Relaxed structures: Ac3O4I

One point defect at a time was put into Ac3O4I: I vacancy; O interstitial; Xe interstitial. The perfect cell has 32 atoms. Its lattice was held, and the atoms relaxed.

Ac3O4I (P4/mmm), relaxed in r2SCAN+D3(BJ):
{"group": "P4/mmm", "cell": {"a": 4.26, "c": 10.064}, "sites": [["Ac", "1a", 0, 0, 0], ["Ac", "2h", 0.5, 0.5, 0.2594], ["I", "1b", 0, 0, 0.5], ["O", "4i", 0, 0.5, 0.1527]]}

A neutral I vacancy in Ac3O4I (P4/mmm), 32-atom cell, spin-polarized, relaxed in r2SCAN:
{"group": "I4/mmm", "cell": {"a": 8.549, "c": 20.337}, "sites": [["Ac", "4d", 0, 0.5, 0.25], ["Ac", "4e", 0, 0, 0.2496], ["Ac", "16m", 0.2497, 0.2497, 0.3785], ["I", "2b", 0, 0, 0.5], ["I", "4c", 0, 0.5, 0], ["O", "16n", 0, 0.2499, 0.3256], ["O", "16n", 0, 0.25, 0.174]]}

A neutral I vacancy in Ac3O4I (P4/mmm), 32-atom cell, spin-polarized, relaxed in PBEsol:
{"group": "I4/mmm", "cell": {"a": 8.453, "c": 19.976}, "sites": [["Ac", "4d", 0, 0.5, 0.25], ["Ac", "4e", 0, 0, 0.2496], ["Ac", "16m", 0.2496, 0.2496, 0.3803], ["I", "2b", 0, 0, 0.5], ["I", "4c", 0, 0.5, 0], ["O", "16n", 0, 0.2498, 0.3262], ["O", "16n", 0, 0.25, 0.1733]]}

A neutral I vacancy in Ac3O4I (P4/mmm), 32-atom cell, spin-polarized, relaxed in r2SCAN+D3(BJ):
{"group": "I4/mmm", "cell": {"a": 8.52, "c": 20.129}, "sites": [["Ac", "4d", 0, 0.5, 0.25], ["Ac", "4e", 0, 0, 0.2498], ["Ac", "16m", 0.2498, 0.2498, 0.3798], ["I", "2b", 0, 0, 0.5], ["I", "4c", 0, 0.5, 0], ["O", "16n", 0, 0.2499, 0.1734], ["O", "16n", 0, 0.2499, 0.3264]]}

A neutral O interstitial in Ac3O4I (P4/mmm), 32-atom cell, relaxed in r2SCAN:
{"group": "Imm2", "cell": {"a": 8.549, "b": 20.337, "c": 8.549}, "sites": [["Ac", "4d", 0, 0.2501, 0.4921], ["Ac", "4d", 0, 0.2509, 0.995], ["Ac", "8e", 0.2467, 0.1199, 0.7443], ["Ac", "8e", 0.2487, 0.377, 0.7425], ["I", "2a", 0, 0, 0.0503], ["I", "2a", 0, 0, 0.4566], ["I", "2b", 0, 0.5, 0.4943], ["I", "2b", 0, 0.5, 0.9937], ["O", "2a", 0, 0, 0.6874], ["O", "4d", 0, 0.1743, 0.7438], ["O", "4d", 0, 0.1753, 0.2434], ["O", "4d", 0, 0.3244, 0.7432], ["O", "4d", 0, 0.3279, 0.2437], ["O", "8e", 0.249, 0.1732, 0.4947], ["O", "8e", 0.2492, 0.1747, 0.9924]]}

A neutral O interstitial in Ac3O4I (P4/mmm), 32-atom cell, relaxed in PBEsol:
{"group": "Imm2", "cell": {"a": 8.453, "b": 19.976, "c": 8.453}, "sites": [["Ac", "4d", 0, 0.2501, 0.492], ["Ac", "4d", 0, 0.2508, 0.995], ["Ac", "8e", 0.2464, 0.1181, 0.7442], ["Ac", "8e", 0.2483, 0.3787, 0.7426], ["I", "2a", 0, 0, 0.0511], ["I", "2a", 0, 0, 0.4538], ["I", "2b", 0, 0.5, 0.4948], ["I", "2b", 0, 0.5, 0.9933], ["O", "2a", 0, 0, 0.6892], ["O", "4d", 0, 0.174, 0.7438], ["O", "4d", 0, 0.1745, 0.2434], ["O", "4d", 0, 0.3248, 0.7432], ["O", "4d", 0, 0.3285, 0.2436], ["O", "8e", 0.249, 0.1728, 0.4947], ["O", "8e", 0.2492, 0.1741, 0.9924]]}

A neutral O interstitial in Ac3O4I (P4/mmm), 32-atom cell, relaxed in r2SCAN+D3(BJ):
{"group": "Imm2", "cell": {"a": 8.52, "b": 20.129, "c": 8.52}, "sites": [["Ac", "4d", 0, 0.2501, 0.4921], ["Ac", "4d", 0, 0.2509, 0.9952], ["Ac", "8e", 0.2464, 0.1186, 0.7445], ["Ac", "8e", 0.2484, 0.3782, 0.7425], ["I", "2a", 0, 0, 0.0475], ["I", "2a", 0, 0, 0.4557], ["I", "2b", 0, 0.5, 0.4947], ["I", "2b", 0, 0.5, 0.9936], ["O", "2a", 0, 0, 0.6874], ["O", "4d", 0, 0.1738, 0.7439], ["O", "4d", 0, 0.1747, 0.2434], ["O", "4d", 0, 0.3248, 0.7432], ["O", "4d", 0, 0.3286, 0.2438], ["O", "8e", 0.249, 0.1726, 0.4948], ["O", "8e", 0.2492, 0.1742, 0.9925]]}

A neutral Xe interstitial in Ac3O4I (P4/mmm), 32-atom cell, relaxed in r2SCAN:
{"group": "Imm2", "cell": {"a": 8.549, "b": 20.337, "c": 8.549}, "sites": [["Ac", "4d", 0, 0.2524, 0.0273], ["Ac", "4d", 0, 0.2525, 0.5305], ["Ac", "8e", 0.2419, 0.1271, 0.2791], ["Ac", "8e", 0.2474, 0.1262, 0.7794], ["I", "2a", 0, 0, 0.036], ["I", "2b", 0, 0.5, 0.3508], ["I", "4c", 0.2026, 0, 0.5297], ["O", "4d", 0, 0.1802, 0.7785], ["O", "4d", 0, 0.181, 0.2794], ["O", "4d", 0, 0.3252, 0.2776], ["O", "4d", 0, 0.3291, 0.7792], ["O", "8e", 0.248, 0.1775, 0.5279], ["O", "8e", 0.2484, 0.1766, 0.0297], ["Xe", "2b", 0, 0.5, 0.7443]]}

A neutral Xe interstitial in Ac3O4I (P4/mmm), 32-atom cell, relaxed in PBEsol:
{"group": "Imm2", "cell": {"a": 8.453, "b": 19.976, "c": 8.453}, "sites": [["Ac", "4d", 0, 0.2524, 0.5303], ["Ac", "4d", 0, 0.2532, 0.027], ["Ac", "8e", 0.2411, 0.1256, 0.2779], ["Ac", "8e", 0.2467, 0.1249, 0.7801], ["I", "2a", 0, 0, 0.0353], ["I", "2b", 0, 0.5, 0.3533], ["I", "4c", 0.2017, 0, 0.5304], ["O", "4d", 0, 0.1805, 0.7788], ["O", "4d", 0, 0.1813, 0.2787], ["O", "4d", 0, 0.3262, 0.278], ["O", "4d", 0, 0.3303, 0.7784], ["O", "8e", 0.2475, 0.1761, 0.5276], ["O", "8e", 0.2478, 0.1772, 0.0295], ["Xe", "2b", 0, 0.5, 0.7475]]}

A neutral Xe interstitial in Ac3O4I (P4/mmm), 32-atom cell, relaxed in r2SCAN+D3(BJ):
{"group": "Imm2", "cell": {"a": 8.52, "b": 20.129, "c": 8.52}, "sites": [["Ac", "4d", 0, 0.2525, 0.5302], ["Ac", "4d", 0, 0.2529, 0.0269], ["Ac", "8e", 0.2413, 0.1262, 0.2782], ["Ac", "8e", 0.247, 0.1254, 0.7797], ["I", "2a", 0, 0, 0.0352], ["I", "2b", 0, 0.5, 0.3551], ["I", "4c", 0.2018, 0, 0.5307], ["O", "4d", 0, 0.1802, 0.7785], ["O", "4d", 0, 0.181, 0.2788], ["O", "4d", 0, 0.3258, 0.2775], ["O", "4d", 0, 0.33, 0.7786], ["O", "8e", 0.2477, 0.1767, 0.5274], ["O", "8e", 0.2481, 0.1766, 0.0295], ["Xe", "2b", 0, 0.5, 0.7483]]}
